Relaxed structures: Hf5In

Films of Hf5In with (110) faces were cut to different thicknesses. Each has the bulk's composition, and bare surfaces. Indices refer to the conventional cell of the ordered crystal (P4/mmm). On the cubic axes of the simpler crystal in which In and Hf aren't told apart, (110) is of the type {100}. The in-plane lattice was held at the bulk's, and all atoms relaxed.

Hf5In (P4/mmm), relaxed in PBEsol:
{"group": "P4/mmm", "cell": {"a": 3.104, "c": 13.391}, "sites": [["Hf", "1a", 0, 0, 0], ["Hf", "2g", 0, 0, 0.3301], ["Hf", "2h", 0.5, 0.5, 0.1668], ["In", "1d", 0.5, 0.5, 0.5]]}

The (110) surface of Hf5In (P4/mmm), 4.4 Å film, relaxed in r2SCAN:
12
Lattice="13.5547 0 0 0 4.4389 0 0 0 15.1947" pbc="T T F"
In 6.777 0 6.398
Hf 2.286 0 6.65
Hf 11.269 0 6.65
Hf 0 2.219 6.639
Hf 4.54 2.219 6.596
Hf 9.015 2.219 6.596
Hf 2.286 2.219 8.545
Hf 11.269 2.219 8.545
Hf 0 0 8.555
Hf 4.54 0 8.599
Hf 9.015 0 8.599
In 6.777 2.219 8.797

The (110) surface of Hf5In (P4/mmm), 4.4 Å film, relaxed in PBEsol:
12
Lattice="13.3901 0 0 0 4.3892 0 0 0 15.1947" pbc="T T F"
In 6.695 0 6.409
Hf 2.251 0 6.648
Hf 11.14 0 6.648
Hf 0 2.195 6.64
Hf 4.467 2.195 6.602
Hf 8.923 2.195 6.602
Hf 2.251 2.195 8.547
Hf 11.14 2.195 8.547
Hf 0 0 8.555
Hf 4.467 0 8.593
Hf 8.923 0 8.593
In 6.695 2.195 8.786

The (110) surface of Hf5In (P4/mmm), 6.6 Å film, relaxed in r2SCAN:
18
Lattice="13.5547 0 0 0 4.4389 0 0 0 17.3894" pbc="T T F"
In 6.777 0 6.285
Hf 4.601 2.219 6.579
Hf 8.954 2.219 6.579
Hf 2.332 0 6.691
Hf 11.223 0 6.691
Hf 0 2.219 6.712
Hf 0 0 8.695
Hf 4.555 0 8.695
Hf 9 0 8.695
Hf 2.292 2.219 8.695
In 6.777 2.219 8.695
Hf 11.263 2.219 8.695
Hf 2.332 0 10.699
Hf 11.223 0 10.699
Hf 0 2.219 10.678
Hf 4.601 2.219 10.81
Hf 8.954 2.219 10.81
In 6.777 0 11.105

The (110) surface of Hf5In (P4/mmm), 6.6 Å film, relaxed in PBEsol:
18
Lattice="13.3901 0 0 0 4.3892 0 0 0 17.3894" pbc="T T F"
In 6.695 0 6.304
Hf 4.519 2.195 6.595
Hf 8.872 2.195 6.595
Hf 2.296 0 6.699
Hf 11.094 0 6.699
Hf 0 2.195 6.711
Hf 0 0 8.695
Hf 4.507 0 8.695
Hf 8.883 0 8.695
Hf 2.256 2.195 8.695
In 6.695 2.195 8.695
Hf 11.134 2.195 8.695
Hf 2.296 0 10.69
Hf 11.094 0 10.69
Hf 0 2.195 10.678
Hf 4.519 2.195 10.794
Hf 8.872 2.195 10.794
In 6.695 0 11.085

The (110) surface of Hf5In (P4/mmm), 8.8 Å film, relaxed in r2SCAN:
24
Lattice="13.5547 0 0 0 4.4389 0 0 0 19.584" pbc="T T F"
In 6.777 0 6.445
Hf 0 2.219 6.389
Hf 2.308 0 6.488
Hf 11.247 0 6.488
Hf 4.576 2.219 6.681
Hf 8.979 2.219 6.681
Hf 0 0 8.375
Hf 2.173 2.219 8.502
Hf 11.382 2.219 8.502
Hf 4.348 0 8.708
Hf 9.206 0 8.708
In 6.777 2.219 8.727
In 6.777 0 10.857
Hf 4.348 2.219 10.876
Hf 9.206 2.219 10.876
Hf 2.173 0 11.082
Hf 11.382 0 11.082
Hf 0 2.219 11.209
Hf 4.576 0 12.903
Hf 8.979 0 12.903
Hf 2.308 2.219 13.096
In 6.777 2.219 13.139
Hf 11.247 2.219 13.096
Hf 0 0 13.195

The (110) surface of Hf5In (P4/mmm), 8.8 Å film, relaxed in PBEsol:
24
Lattice="13.3901 0 0 0 4.3892 0 0 0 19.584" pbc="T T F"
Hf 2.275 0 6.536
In 6.695 0 6.469
Hf 11.115 0 6.536
Hf 0 2.195 6.451
Hf 4.497 2.195 6.689
Hf 8.893 2.195 6.689
Hf 0 0 8.43
Hf 2.147 2.195 8.542
Hf 11.243 2.195 8.542
Hf 4.317 0 8.708
Hf 9.073 0 8.708
In 6.695 2.195 8.731
In 6.695 0 10.853
Hf 4.317 2.195 10.876
Hf 9.073 2.195 10.876
Hf 2.147 0 11.042
Hf 11.243 0 11.042
Hf 0 2.195 11.154
Hf 4.497 0 12.895
Hf 8.893 0 12.895
Hf 2.275 2.195 13.048
Hf 11.115 2.195 13.048
Hf 0 0 13.133
In 6.695 2.195 13.115
